Relaxed structures: RbZn2BO3Cl2

In RbZn2BO3Cl2, one B atom in 4 was replaced by Ge or Hg. All runs used one cell of 36 atoms, in which the atoms and the lattice relaxed.

RbZn2BO3Cl2 (R32), relaxed in PBEsol:
{"group": "R32", "cell": {"a": 4.972, "c": 26.969}, "sites": [["B", "3b", 0, 0, 0.5], ["Cl", "6c", 0, 0, 0.2762], ["O", "9e", 0, 0.7228, 0.5], ["Rb", "3a", 0, 0, 0], ["Zn", "6c", 0, 0, 0.193]]}

Ge substituting for B in RbZn2BO3Cl2 (R32), 1 in 4, spin-polarized, relaxed in r2SCAN:
{"group": "R3", "cell": {"a": 10.059, "c": 26.865}, "sites": [["B", "9b", 0.0004, 0.5054, 0.0046], ["Cl", "3a", 0, 0, 0.2313], ["Cl", "3a", 0, 0, 0.7832], ["Cl", "9b", 0.0258, 0.517, 0.7761], ["Cl", "9b", 0.0364, 0.5279, 0.2221], ["Ge", "3a", 0, 0, 0.9654], ["O", "9b", 0.0009, 0.6421, 0.001], ["O", "9b", 0.0354, 0.1964, 0.3413], ["O", "9b", 0.1639, 0.0025, 0.9902], ["O", "9b", 0.1755, 0.472, 0.338], ["Rb", "3a", 0, 0, 0.4802], ["Rb", "9b", 0.1606, 0.3342, 0.841], ["Zn", "3a", 0, 0, 0.3151], ["Zn", "3a", 0, 0, 0.6998], ["Zn", "9b", 0.0035, 0.4988, 0.6927], ["Zn", "9b", 0.0267, 0.5135, 0.3061]]}

Ge substituting for B in RbZn2BO3Cl2 (R32), 1 in 4, spin-polarized, relaxed in PBEsol:
{"group": "R3", "cell": {"a": 10.092, "c": 26.636}, "sites": [["B", "9b", 0.1617, 0.8277, 0.3307], ["Cl", "3a", 0, 0, 0.2188], ["Cl", "3a", 0, 0, 0.7727], ["Cl", "9b", 0.1665, 0.8265, 0.5556], ["Cl", "9b", 0.1676, 0.8186, 0.1107], ["Ge", "3a", 0, 0, 0.0292], ["O", "9b", 0.0049, 0.1648, 0.0032], ["O", "9b", 0.0253, 0.6909, 0.3324], ["O", "9b", 0.0374, 0.1945, 0.331], ["O", "9b", 0.1725, 0.4706, 0.3289], ["Rb", "3a", 0, 0, 0.5069], ["Rb", "9b", 0.0026, 0.4967, 0.4971], ["Zn", "3a", 0, 0, 0.3025], ["Zn", "3a", 0, 0, 0.6884], ["Zn", "9b", 0.0029, 0.4992, 0.3065], ["Zn", "9b", 0.1769, 0.3551, 0.0262]]}

Ge substituting for B in RbZn2BO3Cl2 (R32), 1 in 4, spin-polarized, relaxed in HSE06:
{"group": "R3", "cell": {"a": 10.105, "c": 27.495}, "sites": [["B", "9b", 0.1613, 0.8274, 0.3305], ["Cl", "3a", 0, 0, 0.2202], ["Cl", "3a", 0, 0, 0.7707], ["Cl", "9b", 0.1694, 0.8265, 0.5581], ["Cl", "9b", 0.1707, 0.8167, 0.1089], ["Ge", "3a", 0, 0, 0.0289], ["O", "9b", 0.0042, 0.1638, 0.005], ["O", "9b", 0.0258, 0.6915, 0.3325], ["O", "9b", 0.0384, 0.1952, 0.3304], ["O", "9b", 0.1725, 0.4697, 0.329], ["Rb", "3a", 0, 0, 0.5083], ["Rb", "9b", 0.0026, 0.4977, 0.4965], ["Zn", "3a", 0, 0, 0.3023], ["Zn", "3a", 0, 0, 0.688], ["Zn", "9b", 0.002, 0.4981, 0.3073], ["Zn", "9b", 0.1775, 0.3566, 0.0259]]}

Hg substituting for B in RbZn2BO3Cl2 (R32), 1 in 4, spin-polarized, relaxed in r2SCAN:
36
Lattice="-10.2106 -0.083 0.2166 5.0332 -8.5921 -0.0108 -5.3128 -3.0143 8.8329" pbc="T T T"
Rb -7.738 -4.225 0.392
Rb -2.574 -4.038 0.94
Cl 2.485 -7.244 1.268
Cl -2.874 -7.207 1.351
Cl -5.34 -2.584 1.731
Cl -9.842 -2.312 2.06
Zn -2.612 -7.293 3.572
Zn -7.757 -7.422 3.714
Zn -5.218 -3.03 3.917
O -1.585 -8.836 4.124
Zn -10.397 -3.011 4.133
O -2.109 -2.838 4.115
O -1.411 -5.814 4.154
B -0.03 -5.826 4.216
O -4.471 -4.858 4.216
B -5.162 -6.04 4.383
O -9.533 -4.726 4.444
B -2.713 -1.622 4.371
O -7.185 -9.11 4.518
O -4.46 -7.235 4.453
O -9.52 -7.077 4.473
O -6.543 -6.064 4.484
O -4.045 -1.627 4.671
Zn -2.671 -4.532 4.925
Hg -2.989 -9.922 4.987
Zn 0.03 -8.591 5.149
O -6.695 -3.119 5.137
Zn -7.751 -4.732 5.286
Zn -5.526 -8.648 5.443
O -4.788 -10.497 5.631
Cl -12.952 -4.571 7.365
Cl -8.123 -4.834 7.507
Cl -10.498 -8.477 7.572
Cl -5.658 -8.019 7.602
Rb -5.455 -2.979 8.22
Rb -5.478 -11.35 8.494

Hg substituting for B in RbZn2BO3Cl2 (R32), 1 in 4, spin-polarized, relaxed in PBEsol:
36
Lattice="-10.1987 -0.0706 0.2038 5.0382 -8.6356 -0.0068 -5.2934 -3.0192 8.7535" pbc="T T T"
Rb -7.717 -4.243 0.342
Rb -2.602 -4.089 0.782
Cl -2.847 -7.194 1.332
Cl 2.478 -7.241 1.275
Cl -5.307 -2.667 1.676
Cl -9.877 -2.417 1.97
Zn -2.606 -7.287 3.549
Zn -7.739 -7.429 3.7
Zn -5.199 -3.049 3.869
O -1.579 -8.854 4.021
Zn -10.375 -3.031 4.068
O -2.086 -2.839 4.122
O -1.408 -5.833 4.177
B -0.023 -5.849 4.224
O -4.448 -4.863 4.214
B -2.696 -1.613 4.327
O -4.448 -7.246 4.411
B -5.148 -6.045 4.363
O -9.51 -4.735 4.433
O -7.145 -9.13 4.461
O -9.501 -7.093 4.457
O -6.531 -6.067 4.461
O -4.04 -1.609 4.581
Hg -2.961 -9.976 4.88
Zn -2.656 -4.528 4.93
Zn 0.016 -8.643 5.081
O -6.688 -3.085 5.06
Zn -7.709 -4.697 5.235
Zn -5.473 -8.693 5.37
O -4.749 -10.544 5.553
Cl -12.934 -4.535 7.349
Cl -10.499 -8.563 7.487
Cl -5.597 -8.118 7.535
Cl -8.062 -4.769 7.458
Rb -5.435 -2.971 8.219
Rb -5.435 -11.404 8.449
